Relaxed structures from a DFT study of K on C's site in C (Fd-3m)

They can include metastable forms and reference structures, such as a clean host or a free molecule. Learned potentials proposed many of the starting structures, and made any amorphous part.

A periodic cell (C127K, charge -3), relaxed in r2SCAN:
128
Lattice="7.1195 -7.1195 0 7.1195 0 7.1195 0 -7.1195 7.1195" pbc="T T T"
C 4.867 -3.976 1.321
C 3.139 -2.246 1.316
C 6.389 -5.482 1.636
C 1.586 -0.676 1.562
C 7.612 -8.477 2.244
C 3.991 -4.891 2.227
C 2.227 -3.121 2.222
C 5.751 -6.631 2.261
C 6.686 -7.555 3.105
C 4.868 -5.798 3.141
C 8.453 -5.789 3.104
C 3.111 -4.007 3.11
C 6.691 -3.976 3.143
C 1.323 -2.245 3.131
C 4.898 -2.221 3.107
C 3.139 -0.429 3.134
C 7.568 -10.235 4.002
C 9.346 -8.455 4.008
C 5.793 -8.449 3.998
C 4.002 -6.673 4.005
C 7.566 -6.673 3.998
C 2.227 -4.895 3.995
C 5.781 -4.891 4.015
C 4.003 -3.115 4.003
C 6.678 -9.347 4.89
C 4.898 -7.565 4.89
C 8.458 -7.563 4.893
C 3.139 -5.801 4.872
C 6.678 -5.784 4.894
C 10.24 -5.785 4.891
C 1.323 -3.986 4.872
C 4.898 -4.01 4.897
C 8.458 -4.004 4.891
C 6.692 -2.254 4.863
C 3.111 -2.223 4.895
C 4.869 -0.433 4.864
C 7.613 -11.992 5.759
C 5.792 -10.239 5.789
C 9.346 -10.227 5.782
C 4.006 -8.45 5.787
C 7.567 -8.455 5.782
C 11.111 -8.459 5.778
C 5.786 -6.674 5.782
C 9.346 -6.675 5.782
C 2.254 -6.64 5.76
C 4.012 -4.894 5.782
C 7.565 -4.895 5.782
C 5.781 -3.127 5.777
C 1.595 -5.548 6.436
C 6.394 -0.746 6.374
C 6.686 -11.132 6.683
C 4.897 -9.347 6.673
C 8.457 -9.343 6.674
C 3.115 -7.562 6.676
C 6.677 -7.566 6.671
C 10.234 -7.566 6.672
C 4.899 -5.786 6.673
C 8.458 -5.784 6.671
C 12.027 -5.796 6.683
C 3.139 -3.983 6.688
C 6.677 -4.007 6.671
C 10.239 -4.004 6.672
C 4.868 -2.253 6.685
C 8.453 -2.216 6.676
C 9.373 -11.992 7.527
C 12.872 -8.491 7.52
K 7.444 -13.781 7.558
C 5.75 -11.977 7.606
C 4.002 -10.233 7.566
C 7.566 -10.239 7.564
C 11.122 -10.236 7.559
C 2.252 -8.476 7.597
C 5.787 -8.454 7.563
C 9.345 -8.454 7.562
C 4.003 -6.674 7.563
C 7.566 -6.675 7.562
C 11.13 -6.675 7.563
C 5.786 -4.895 7.562
C 9.345 -4.895 7.562
C 7.565 -3.111 7.559
C 8.452 -11.134 8.449
C 12.027 -7.554 8.441
C 3.114 -5.788 8.448
C 6.686 -2.218 8.441
C 6.677 -9.343 8.454
C 10.24 -9.346 8.451
C 4.898 -7.564 8.451
C 8.457 -7.566 8.453
C 6.676 -5.785 8.453
C 10.233 -5.784 8.453
C 4.897 -4.003 8.452
C 8.457 -4.006 8.451
C 11.125 -12.019 9.337
C 5.781 -10.222 9.347
C 9.342 -10.237 9.338
C 12.912 -10.231 9.335
C 4.011 -8.455 9.343
C 7.566 -8.456 9.342
C 11.131 -8.45 9.337
C 5.786 -6.676 9.342
C 9.345 -6.675 9.342
C 7.566 -4.896 9.341
C 9.372 -13.831 9.364
C 7.533 -11.98 9.378
C 10.237 -11.126 10.231
C 8.457 -9.347 10.233
C 12.021 -9.342 10.228
C 6.677 -7.567 10.23
C 10.24 -7.565 10.234
C 4.897 -5.785 10.234
C 8.457 -5.786 10.231
C 6.678 -4.004 10.234
C 11.122 -13.797 11.121
C 9.342 -12.018 11.119
C 12.912 -12.022 11.127
C 7.563 -10.234 11.123
C 11.127 -10.234 11.122
C 5.781 -8.46 11.109
C 9.342 -8.452 11.124
C 7.566 -6.678 11.126
C 12.021 -11.129 12.016
C 10.237 -9.343 12.014
C 8.454 -7.562 12.021
C 6.688 -5.797 12.019
C 12.871 -13.839 12.864
C 11.131 -12.02 12.908
C 9.342 -10.232 12.905
C 7.534 -8.489 12.867

A periodic cell (C127K, charge -1), relaxed in r2SCAN:
128
Lattice="7.1195 -7.1195 0 7.1195 0 7.1195 0 -7.1195 7.1195" pbc="T T T"
C 4.85 -3.956 1.339
C 3.152 -2.255 1.321
C 1.596 -0.695 1.494
C 6.325 -5.46 1.643
C 7.605 -8.476 2.222
C 3.978 -4.879 2.239
C 2.232 -3.12 2.225
C 5.717 -6.632 2.279
C 6.685 -7.545 3.104
C 8.438 -5.79 3.107
C 3.108 -3.999 3.122
C 1.34 -2.237 3.132
C 4.898 -2.208 3.124
C 3.144 -0.441 3.142
C 4.85 -5.777 3.161
C 6.663 -3.95 3.168
C 7.571 -10.234 4.004
C 5.795 -8.452 3.994
C 9.35 -8.453 4.014
C 4.004 -6.673 4.007
C 7.563 -6.669 4.005
C 2.23 -4.895 4.002
C 5.77 -4.879 4.034
C 4.004 -3.107 4.013
C 6.683 -9.345 4.891
C 4.905 -7.566 4.888
C 8.458 -7.562 4.896
C 3.149 -5.8 4.867
C 6.676 -5.78 4.9
C 10.237 -5.785 4.891
C 1.335 -3.989 4.884
C 4.897 -3.996 4.912
C 8.458 -4.006 4.891
C 3.118 -2.218 4.903
C 6.693 -2.235 4.883
C 4.884 -0.428 4.888
C 2.272 -6.673 5.741
C 7.6 -12.019 5.77
C 5.794 -10.241 5.784
C 9.348 -10.227 5.787
C 4.019 -8.46 5.777
C 7.567 -8.454 5.784
C 11.125 -8.449 5.79
C 5.789 -6.674 5.784
C 9.345 -6.672 5.785
C 4.014 -4.893 5.784
C 7.567 -4.893 5.786
C 5.788 -3.109 5.79
C 1.574 -5.631 6.441
C 6.554 -0.604 6.514
C 6.683 -11.132 6.69
C 4.905 -9.348 6.671
C 8.457 -9.342 6.677
C 3.137 -7.572 6.664
C 6.679 -7.565 6.673
C 10.235 -7.561 6.677
C 4.904 -5.784 6.674
C 8.458 -5.783 6.675
C 12.018 -5.785 6.685
C 3.14 -3.981 6.682
C 6.681 -4.003 6.675
C 10.239 -4.006 6.671
C 4.884 -2.232 6.691
C 8.465 -2.23 6.667
C 9.379 -12.004 7.519
C 12.904 -8.461 7.534
C 5.718 -11.954 7.596
C 4.005 -10.23 7.563
C 7.562 -10.233 7.568
C 11.129 -10.23 7.562
C 2.279 -8.503 7.56
C 5.789 -8.454 7.564
C 9.345 -8.452 7.566
C 4.014 -6.681 7.558
C 7.566 -6.674 7.564
C 11.123 -6.669 7.567
C 5.791 -4.894 7.564
C 9.345 -4.893 7.564
C 7.573 -3.112 7.559
K 7.537 -13.586 7.859
C 8.438 -11.13 8.449
C 3.123 -5.798 8.44
C 6.689 -2.218 8.441
C 6.675 -9.337 8.458
C 10.237 -9.346 8.452
C 4.905 -7.565 8.454
C 8.458 -7.563 8.455
C 12.018 -7.55 8.451
C 6.681 -5.783 8.455
C 10.23 -5.78 8.458
C 4.901 -4.004 8.452
C 8.459 -4.005 8.453
C 11.127 -12.02 9.338
C 9.341 -10.241 9.339
C 12.915 -10.231 9.337
C 4.018 -8.456 9.347
C 7.567 -8.452 9.345
C 11.128 -8.451 9.339
C 5.791 -6.674 9.345
C 9.345 -6.674 9.345
C 7.569 -4.894 9.344
C 9.389 -13.84 9.36
C 7.504 -11.944 9.409
C 5.77 -10.204 9.359
C 10.238 -11.129 10.227
C 8.458 -9.346 10.232
C 12.023 -9.344 10.225
C 6.681 -7.563 10.236
C 10.239 -7.566 10.232
C 4.902 -5.785 10.234
C 8.459 -5.785 10.235
C 6.682 -4.004 10.234
C 11.131 -13.794 11.129
C 9.341 -12.018 11.115
C 12.915 -12.02 11.127
C 7.561 -10.222 11.135
C 11.131 -10.237 11.119
C 9.347 -8.457 11.118
C 5.788 -8.448 11.129
C 7.572 -6.679 11.127
C 12.023 -11.13 12.012
C 10.242 -9.349 12.007
C 8.465 -7.57 12.01
C 6.688 -5.796 12.021
C 12.905 -13.822 12.897
C 11.128 -12.018 12.905
C 9.347 -10.24 12.899
C 7.554 -8.468 12.889

A periodic cell (C127K, charge -1, atomic moments summing to 1.6 μB), relaxed in r2SCAN:
128
Lattice="7.1195 -7.1195 0 7.1195 0 7.1195 0 -7.1195 7.1195" pbc="T T T"
C 4.863 -3.971 1.33
C 3.143 -2.25 1.322
C 1.584 -0.66 1.546
C 6.401 -5.478 1.635
C 7.604 -8.473 2.24
C 3.989 -4.889 2.228
C 2.227 -3.121 2.222
C 5.749 -6.638 2.267
C 6.687 -7.553 3.108
C 4.864 -5.787 3.146
C 8.455 -5.787 3.11
C 3.109 -4.007 3.111
C 6.683 -3.971 3.146
C 1.331 -2.244 3.132
C 4.896 -2.221 3.109
C 3.142 -0.434 3.138
C 7.568 -10.235 4.002
C 9.348 -8.455 4.008
C 5.792 -8.45 3.999
C 4.004 -6.674 4.003
C 7.568 -6.672 4.003
C 2.226 -4.896 3.998
C 5.779 -4.888 4.019
C 4.002 -3.116 4.001
C 6.681 -9.345 4.891
C 4.899 -7.564 4.891
C 8.458 -7.565 4.894
C 3.14 -5.797 4.869
C 6.677 -5.784 4.896
C 10.238 -5.784 4.892
C 1.329 -3.987 4.874
C 4.895 -4.008 4.897
C 8.459 -4.006 4.892
C 6.683 -2.259 4.858
C 3.111 -2.225 4.893
C 4.863 -0.443 4.859
C 7.604 -11.998 5.766
C 5.792 -10.237 5.787
C 9.347 -10.229 5.782
C 4.009 -8.452 5.785
C 7.566 -8.454 5.783
C 11.107 -8.46 5.777
C 5.787 -6.675 5.784
C 9.344 -6.674 5.782
C 2.256 -6.65 5.762
C 4.011 -4.894 5.782
C 7.566 -4.896 5.782
C 5.781 -3.132 5.777
C 6.401 -0.75 6.369
C 1.577 -5.574 6.467
C 6.686 -11.128 6.683
C 4.899 -9.345 6.672
C 8.458 -9.343 6.672
C 3.12 -7.562 6.675
C 6.678 -7.565 6.672
C 10.231 -7.565 6.672
C 4.9 -5.785 6.672
C 8.458 -5.785 6.672
C 12.02 -5.794 6.681
C 3.142 -3.98 6.684
C 6.679 -4.01 6.672
C 10.239 -4.005 6.671
C 4.863 -2.259 6.673
C 8.457 -2.223 6.674
C 9.377 -11.991 7.539
C 12.867 -8.5 7.527
K 7.381 -13.802 7.572
C 5.749 -11.969 7.596
C 4.004 -10.234 7.563
C 7.567 -10.233 7.565
C 11.124 -10.235 7.561
C 2.259 -8.478 7.585
C 5.787 -8.453 7.561
C 9.344 -8.455 7.563
C 4.008 -6.675 7.562
C 7.566 -6.674 7.562
C 11.123 -6.675 7.562
C 5.787 -4.896 7.562
C 9.345 -4.895 7.561
C 7.568 -3.115 7.558
C 8.455 -11.125 8.449
C 12.02 -7.556 8.443
C 3.121 -5.788 8.448
C 6.686 -2.221 8.441
C 6.677 -9.341 8.453
C 10.238 -9.344 8.452
C 4.9 -7.565 8.452
C 8.458 -7.564 8.452
C 6.678 -5.784 8.453
C 10.232 -5.784 8.453
C 4.899 -4.004 8.452
C 8.458 -4.007 8.451
C 11.128 -12.016 9.34
C 5.779 -10.218 9.348
C 9.345 -10.235 9.341
C 12.911 -10.231 9.337
C 4.012 -8.456 9.343
C 7.566 -8.454 9.34
C 11.13 -8.453 9.339
C 5.787 -6.674 9.341
C 9.345 -6.675 9.342
C 7.566 -4.895 9.342
C 9.379 -13.818 9.365
C 7.548 -11.971 9.384
C 10.24 -11.124 10.231
C 8.459 -9.344 10.231
C 12.023 -9.342 10.229
C 6.679 -7.565 10.227
C 10.239 -7.565 10.232
C 4.899 -5.784 10.232
C 8.457 -5.786 10.23
C 6.679 -4.004 10.233
C 11.124 -13.793 11.121
C 9.345 -12.015 11.12
C 12.911 -12.019 11.126
C 7.566 -10.234 11.122
C 11.129 -10.234 11.122
C 5.781 -8.46 11.105
C 9.345 -8.454 11.122
C 7.568 -6.678 11.123
C 12.023 -11.126 12.014
C 10.24 -9.343 12.013
C 8.456 -7.563 12.014
C 6.686 -5.796 12.017
C 12.867 -13.83 12.856
C 11.13 -12.017 12.903
C 9.345 -10.235 12.902
C 7.548 -8.497 12.859

A periodic cell (C127K, charge +1, atomic moments summing to 1.5 μB), relaxed in r2SCAN:
128
Lattice="7.1195 -7.1195 0 7.1195 0 7.1195 0 -7.1195 7.1195" pbc="T T T"
C 4.861 -3.965 1.345
C 3.133 -2.243 1.33
C 1.546 -0.632 1.519
C 6.485 -5.477 1.641
C 7.579 -8.471 2.239
C 3.989 -4.885 2.232
C 2.223 -3.12 2.223
C 5.756 -6.622 2.286
C 6.686 -7.546 3.12
C 8.459 -5.778 3.129
C 3.108 -4.003 3.114
C 1.333 -2.245 3.132
C 4.889 -2.221 3.108
C 3.132 -0.443 3.131
C 4.861 -5.772 3.153
C 6.675 -3.959 3.158
C 7.562 -10.235 4.003
C 5.791 -8.45 4.003
C 9.342 -8.456 4.007
C 4 -6.674 4.01
C 7.57 -6.668 4.013
C 2.224 -4.893 3.997
C 5.778 -4.884 4.025
C 4 -3.116 4.003
C 6.675 -2.27 4.847
C 6.681 -9.342 4.895
C 4.9 -7.563 4.894
C 8.46 -7.562 4.898
C 3.132 -5.787 4.875
C 6.678 -5.781 4.9
C 10.244 -5.787 4.897
C 1.333 -3.987 4.873
C 4.891 -4.01 4.897
C 8.463 -4.008 4.894
C 3.108 -2.226 4.89
C 4.861 -0.458 4.852
C 7.579 -11.999 5.768
C 5.79 -10.233 5.787
C 9.343 -10.229 5.78
C 4.01 -8.455 5.782
C 7.567 -8.451 5.786
C 11.108 -8.464 5.772
C 2.245 -6.676 5.766
C 5.788 -6.674 5.785
C 9.349 -6.674 5.786
C 4.007 -4.896 5.783
C 7.569 -4.897 5.785
C 5.778 -3.137 5.771
C 6.485 -0.754 6.364
C 1.547 -5.598 6.486
C 6.685 -11.116 6.691
C 4.899 -9.342 6.675
C 8.459 -9.34 6.674
C 3.123 -7.563 6.675
C 6.678 -7.563 6.674
C 10.237 -7.566 6.672
C 4.899 -5.786 6.673
C 8.461 -5.785 6.673
C 12.032 -5.801 6.688
C 3.132 -3.987 6.674
C 6.677 -4.013 6.669
C 10.245 -4.01 6.673
C 4.86 -2.266 6.66
C 8.46 -2.241 6.665
C 12.876 -8.518 7.509
K 7.199 -13.794 7.563
C 5.757 -11.952 7.615
C 9.365 -11.997 7.563
C 4 -10.228 7.563
C 7.57 -10.224 7.569
C 11.119 -10.242 7.561
C 2.245 -8.471 7.562
C 5.787 -8.452 7.563
C 9.348 -8.452 7.563
C 4.008 -6.675 7.562
C 7.568 -6.675 7.562
C 11.129 -6.675 7.562
C 5.787 -4.898 7.562
C 9.349 -4.897 7.561
C 7.57 -3.125 7.555
C 10.245 -9.339 8.45
C 12.031 -7.549 8.436
C 8.459 -4.01 8.45
C 6.686 -2.233 8.434
C 8.459 -11.108 8.46
C 6.677 -9.337 8.456
C 4.898 -7.564 8.451
C 8.46 -7.563 8.451
C 3.122 -5.787 8.45
C 6.678 -5.787 8.45
C 10.237 -5.784 8.453
C 4.9 -4.007 8.45
C 11.129 -12.014 9.342
C 9.356 -10.226 9.343
C 12.91 -10.235 9.338
C 4.007 -8.453 9.341
C 7.569 -8.453 9.34
C 11.142 -8.449 9.337
C 5.787 -6.676 9.339
C 9.349 -6.675 9.339
C 7.567 -4.898 9.339
C 9.364 -13.794 9.359
C 7.575 -11.945 9.412
C 5.777 -10.212 9.354
C 10.245 -11.123 10.234
C 8.463 -9.342 10.229
C 12.028 -9.341 10.229
C 6.677 -7.568 10.224
C 10.245 -7.563 10.227
C 4.899 -5.787 10.229
C 8.459 -5.787 10.227
C 6.681 -4.008 10.229
C 11.12 -13.794 11.115
C 9.356 -12.013 11.129
C 12.91 -12.019 11.121
C 7.572 -10.234 11.122
C 11.135 -10.235 11.122
C 5.778 -8.466 11.099
C 9.356 -8.457 11.114
C 7.57 -6.682 11.112
C 12.028 -11.128 12.016
C 10.245 -9.346 12.01
C 8.459 -7.573 11.996
C 6.686 -5.803 12.003
C 12.877 -13.848 12.839
C 7.575 -8.524 12.832
C 11.141 -12.02 12.907
C 9.355 -10.243 12.9

A periodic cell (C127K, charge +3), relaxed in r2SCAN:
128
Lattice="7.1195 -7.1195 0 7.1195 0 7.1195 0 -7.1195 7.1195" pbc="T T T"
C 4.862 -3.971 1.352
C 3.15 -2.259 1.353
C 6.397 -5.488 1.626
C 1.612 -0.708 1.594
C 7.572 -8.473 2.24
C 3.987 -4.889 2.228
C 2.23 -3.13 2.227
C 5.756 -6.658 2.253
C 6.684 -7.553 3.123
C 4.862 -5.765 3.146
C 8.448 -5.79 3.125
C 3.115 -4.006 3.112
C 6.66 -3.968 3.149
C 1.357 -2.256 3.144
C 4.898 -2.223 3.111
C 3.148 -0.465 3.146
C 7.552 -10.234 4.003
C 5.784 -8.455 4.002
C 9.349 -8.458 4.018
C 4.002 -6.686 4.005
C 7.565 -6.673 4.013
C 2.23 -4.891 3.987
C 5.78 -4.889 4.02
C 4.006 -3.115 4.002
C 6.676 -9.341 4.895
C 4.899 -7.564 4.895
C 8.456 -7.564 4.9
C 3.149 -5.765 4.859
C 6.676 -5.784 4.901
C 10.234 -5.786 4.896
C 1.357 -3.974 4.861
C 4.898 -4.007 4.894
C 8.455 -4.008 4.895
C 6.659 -2.263 4.855
C 3.115 -2.225 4.893
C 4.862 -0.466 4.858
C 7.571 -11.997 5.765
C 5.784 -10.235 5.782
C 9.35 -10.219 5.779
C 4.006 -8.456 5.781
C 7.563 -8.453 5.784
C 11.107 -8.461 5.777
C 2.249 -6.672 5.762
C 5.787 -6.676 5.784
C 9.343 -6.673 5.785
C 4.021 -4.891 5.778
C 7.566 -4.897 5.785
C 5.78 -3.133 5.776
C 1.613 -5.522 6.41
C 6.398 -0.742 6.378
C 6.684 -11.113 6.684
C 4.899 -9.342 6.673
C 8.456 -9.337 6.672
C 3.13 -7.557 6.681
C 6.677 -7.563 6.674
C 10.229 -7.565 6.672
C 4.904 -5.784 6.672
C 8.455 -5.786 6.674
C 12.008 -5.794 6.681
C 3.149 -3.971 6.653
C 6.676 -4.013 6.671
C 10.234 -4.008 6.673
C 4.861 -2.26 6.653
C 8.448 -2.237 6.677
C 12.875 -8.488 7.545
K 7.495 -13.794 7.563
C 5.755 -11.981 7.578
C 9.369 -11.993 7.559
C 4.002 -10.232 7.552
C 7.565 -10.224 7.564
C 11.122 -10.237 7.573
C 2.249 -8.477 7.567
C 5.787 -8.453 7.561
C 9.343 -8.452 7.563
C 4.017 -6.675 7.562
C 7.565 -6.675 7.562
C 11.116 -6.675 7.562
C 5.787 -4.897 7.563
C 9.343 -4.897 7.561
C 7.565 -3.126 7.561
C 8.448 -11.111 8.447
C 12.008 -7.556 8.442
C 3.13 -5.794 8.444
C 6.684 -2.236 8.44
C 6.676 -9.336 8.453
C 10.234 -9.341 8.451
C 4.904 -7.565 8.453
C 8.455 -7.563 8.451
C 6.677 -5.786 8.45
C 10.229 -5.785 8.452
C 4.899 -4.008 8.451
C 8.457 -4.013 8.452
C 11.126 -12.013 9.344
C 5.78 -10.216 9.348
C 9.347 -10.232 9.344
C 12.904 -10.234 9.342
C 4.021 -8.459 9.346
C 7.566 -8.452 9.34
C 11.126 -8.455 9.342
C 5.787 -6.674 9.34
C 9.343 -6.676 9.339
C 7.564 -4.897 9.34
C 9.367 -13.799 9.362
C 7.556 -11.979 9.376
C 10.235 -11.125 10.231
C 8.455 -9.342 10.229
C 12.018 -9.343 10.23
C 6.676 -7.565 10.224
C 10.234 -7.564 10.229
C 4.899 -5.786 10.229
C 8.456 -5.785 10.224
C 6.677 -4.008 10.229
C 11.122 -13.784 11.119
C 9.347 -12.013 11.124
C 12.904 -12.014 11.122
C 7.575 -10.235 11.122
C 11.126 -10.235 11.122
C 5.781 -8.461 11.104
C 9.346 -8.457 11.12
C 7.565 -6.676 11.112
C 12.018 -11.126 12.013
C 10.236 -9.344 12.012
C 8.447 -7.56 12
C 6.684 -5.797 12.001
C 12.877 -13.812 12.871
C 11.126 -12.014 12.901
C 9.347 -10.237 12.9
C 7.555 -8.491 12.867

A periodic cell (C127K, charge +3, atomic moments summing to 1.6 μB), relaxed in r2SCAN:
128
Lattice="7.1195 -7.1195 0 7.1195 0 7.1195 0 -7.1195 7.1195" pbc="T T T"
C 3.15 -2.26 1.345
C 4.859 -3.97 1.352
C 6.399 -5.497 1.618
C 1.609 -0.708 1.592
C 7.579 -8.481 2.247
C 3.986 -4.888 2.23
C 2.229 -3.131 2.226
C 5.759 -6.659 2.253
C 6.685 -7.556 3.121
C 4.86 -5.766 3.147
C 8.447 -5.793 3.122
C 3.112 -4.004 3.114
C 6.653 -3.969 3.149
C 1.349 -2.256 3.144
C 4.895 -2.222 3.109
C 3.15 -0.458 3.148
C 7.557 -10.235 4.002
C 5.785 -8.455 4.002
C 9.349 -8.459 4.017
C 4.006 -6.684 4.001
C 7.564 -6.675 4.011
C 2.229 -4.891 3.988
C 5.778 -4.89 4.021
C 4.006 -3.115 4.003
C 6.678 -9.343 4.893
C 4.899 -7.564 4.894
C 8.456 -7.565 4.899
C 3.15 -5.773 4.857
C 6.676 -5.785 4.901
C 10.234 -5.785 4.895
C 1.348 -3.974 4.861
C 4.894 -4.008 4.895
C 8.456 -4.008 4.894
C 6.653 -2.261 4.856
C 3.112 -2.226 4.891
C 4.86 -0.464 4.858
C 7.579 -11.989 5.758
C 5.785 -10.233 5.782
C 9.348 -10.219 5.779
C 4.006 -8.454 5.782
C 7.563 -8.453 5.784
C 11.105 -8.462 5.775
C 2.259 -6.663 5.753
C 5.787 -6.676 5.784
C 9.343 -6.674 5.784
C 4.02 -4.892 5.78
C 7.566 -4.897 5.785
C 5.778 -3.134 5.777
C 1.609 -5.522 6.413
C 6.399 -0.733 6.387
C 6.684 -11.115 6.681
C 4.898 -9.343 6.672
C 8.456 -9.338 6.672
C 3.126 -7.557 6.68
C 6.677 -7.564 6.673
C 10.228 -7.565 6.672
C 4.904 -5.785 6.673
C 8.455 -5.787 6.674
C 12.005 -5.794 6.683
C 3.149 -3.97 6.66
C 6.676 -4.014 6.672
C 10.234 -4.007 6.673
C 4.859 -2.26 6.652
C 8.447 -2.236 6.68
C 12.878 -8.486 7.547
K 7.527 -13.794 7.561
C 5.758 -11.982 7.578
C 9.379 -11.983 7.552
C 4.007 -10.236 7.554
C 7.564 -10.225 7.563
C 11.126 -10.233 7.571
C 2.26 -8.487 7.572
C 5.786 -8.453 7.56
C 9.343 -8.453 7.563
C 4.015 -6.675 7.562
C 7.564 -6.675 7.562
C 11.116 -6.675 7.562
C 5.786 -4.897 7.564
C 9.342 -4.897 7.561
C 7.564 -3.125 7.562
C 8.447 -11.113 8.444
C 12.005 -7.555 8.442
C 3.126 -5.792 8.444
C 6.684 -2.235 8.443
C 6.676 -9.336 8.452
C 10.234 -9.342 8.451
C 4.904 -7.564 8.452
C 8.455 -7.563 8.451
C 6.677 -5.786 8.451
C 10.228 -5.784 8.452
C 4.898 -4.007 8.452
C 8.455 -4.012 8.452
C 11.125 -12.015 9.342
C 5.778 -10.216 9.347
C 9.345 -10.234 9.344
C 12.904 -10.236 9.342
C 4.02 -8.458 9.345
C 7.566 -8.452 9.34
C 11.124 -8.456 9.344
C 5.786 -6.673 9.341
C 9.343 -6.675 9.34
C 7.563 -4.897 9.34
C 9.379 -13.806 9.372
C 7.553 -11.982 9.373
C 10.236 -11.125 10.231
C 8.455 -9.342 10.23
C 12.019 -9.344 10.231
C 6.676 -7.565 10.224
C 10.234 -7.564 10.229
C 4.898 -5.785 10.231
C 8.455 -5.785 10.225
C 6.678 -4.006 10.231
C 11.126 -13.785 11.124
C 9.345 -12.014 11.121
C 12.904 -12.014 11.122
C 7.573 -10.235 11.122
C 11.125 -10.234 11.122
C 5.778 -8.46 11.103
C 9.345 -8.455 11.122
C 7.564 -6.675 11.113
C 12.018 -11.125 12.013
C 10.236 -9.344 12.013
C 8.447 -7.557 12.002
C 6.685 -5.794 12.003
C 12.878 -13.81 12.872
C 11.124 -12.013 12.901
C 9.345 -10.235 12.9
C 7.553 -8.486 12.871

A periodic cell (C127K, charge -2, atomic moments summing to 0.8 μB), relaxed in r2SCAN:
128
Lattice="7.1195 -7.1195 0 7.1195 0 7.1195 0 -7.1195 7.1195" pbc="T T T"
C 4.866 -3.964 1.337
C 3.139 -2.238 1.322
C 1.551 -0.613 1.509
C 6.414 -5.452 1.666
C 7.617 -8.459 2.237
C 3.991 -4.882 2.237
C 2.229 -3.113 2.227
C 5.751 -6.62 2.285
C 6.693 -7.544 3.112
C 8.463 -5.78 3.116
C 3.111 -4 3.119
C 1.33 -2.235 3.133
C 4.898 -2.215 3.113
C 3.138 -0.425 3.135
C 4.865 -5.781 3.156
C 6.693 -3.963 3.156
C 7.576 -10.231 4.009
C 5.799 -8.443 4.004
C 9.348 -8.449 4.01
C 4.005 -6.667 4.014
C 7.573 -6.665 4.008
C 2.228 -4.893 4.007
C 5.784 -4.881 4.027
C 4.004 -3.111 4.008
C 6.686 -9.341 4.896
C 4.904 -7.56 4.897
C 8.463 -7.559 4.899
C 3.137 -5.797 4.883
C 6.683 -5.778 4.903
C 10.247 -5.78 4.898
C 1.329 -3.988 4.886
C 4.898 -4.006 4.904
C 8.466 -4.001 4.898
C 6.694 -2.258 4.861
C 3.111 -2.221 4.898
C 4.866 -0.44 4.861
C 7.615 -12.003 5.781
C 5.798 -10.233 5.795
C 9.348 -10.228 5.79
C 11.111 -8.458 5.78
C 4.015 -8.447 5.791
C 7.572 -8.45 5.789
C 5.792 -6.67 5.79
C 9.351 -6.669 5.787
C 2.252 -6.645 5.778
C 4.012 -4.893 5.79
C 7.573 -4.891 5.789
C 5.784 -3.129 5.779
C 6.414 -0.769 6.351
C 1.548 -5.61 6.51
C 6.691 -11.125 6.694
C 4.904 -9.341 6.678
C 8.462 -9.339 6.68
C 3.122 -7.56 6.68
C 6.683 -7.561 6.678
C 10.238 -7.561 6.677
C 4.903 -5.782 6.68
C 8.464 -5.78 6.678
C 12.033 -5.794 6.691
C 3.138 -3.984 6.694
C 6.683 -4.005 6.676
C 10.248 -4.001 6.678
C 4.865 -2.259 6.678
C 8.465 -2.22 6.677
C 9.372 -11.998 7.543
C 12.871 -8.507 7.519
K 7.237 -13.791 7.569
C 5.753 -11.956 7.617
C 4.006 -10.226 7.572
C 7.572 -10.231 7.574
C 11.125 -10.236 7.564
C 2.254 -8.462 7.594
C 9.351 -8.451 7.569
C 5.792 -8.449 7.569
C 4.01 -6.671 7.568
C 7.571 -6.67 7.568
C 11.131 -6.671 7.568
C 5.792 -4.893 7.567
C 9.351 -4.89 7.567
C 7.573 -3.11 7.562
C 12.033 -7.548 8.445
C 6.692 -2.216 8.442
C 8.464 -11.121 8.459
C 6.682 -9.336 8.461
C 10.247 -9.34 8.457
C 4.903 -7.56 8.457
C 8.464 -7.56 8.458
C 3.123 -5.782 8.456
C 6.683 -5.781 8.459
C 10.238 -5.779 8.459
C 4.904 -4 8.457
C 8.463 -4.002 8.456
C 11.133 -12.013 9.344
C 9.354 -10.229 9.346
C 12.918 -10.227 9.341
C 4.011 -8.449 9.346
C 7.572 -8.45 9.347
C 11.14 -8.446 9.343
C 5.792 -6.671 9.346
C 9.351 -6.671 9.348
C 7.572 -4.891 9.347
C 9.373 -13.816 9.359
C 7.562 -11.958 9.398
C 5.783 -10.212 9.357
C 10.248 -11.12 10.237
C 8.467 -9.339 10.238
C 12.031 -9.337 10.234
C 6.682 -7.564 10.234
C 10.247 -7.559 10.237
C 4.904 -5.781 10.239
C 8.462 -5.783 10.237
C 6.686 -4 10.239
C 11.125 -13.793 11.122
C 9.353 -12.012 11.127
C 12.918 -12.017 11.131
C 7.572 -10.23 11.127
C 11.137 -10.23 11.128
C 5.784 -8.46 11.11
C 9.354 -8.448 11.127
C 7.573 -6.677 11.129
C 12.031 -11.124 12.021
C 10.247 -9.34 12.019
C 8.464 -7.562 12.02
C 6.692 -5.797 12.022
C 12.871 -13.84 12.852
C 11.14 -12.015 12.912
C 9.353 -10.232 12.91
C 7.561 -8.501 12.858
